Relaxed structures: Ti3W3Zn4

In Ti3W3Zn4, every Ti atom was replaced by Zr, Nb or Hf. Each began in the structure of Ti3W3Zn4, and the atoms and the lattice relaxed within its symmetry.

Zr3W3Zn4 (Amm2), held on the lattice of Ti3W3Zn4, relaxed in PBE (VASP):
{"group": "Amm2", "cell": {"a": 3.265, "b": 9.623, "c": 9.833}, "sites": [["W", "2b", 0.5, 0, 0.8171], ["W", "4d", 0, 0.2407, 0.7524], ["Zn", "2a", 0, 0, 0.3785], ["Zn", "2a", 0, 0, 0.625], ["Zn", "4d", 0, 0.1186, 0.9948], ["Zr", "2b", 0.5, 0, 0.1792], ["Zr", "4e", 0.5, 0.1803, 0.5028]]}
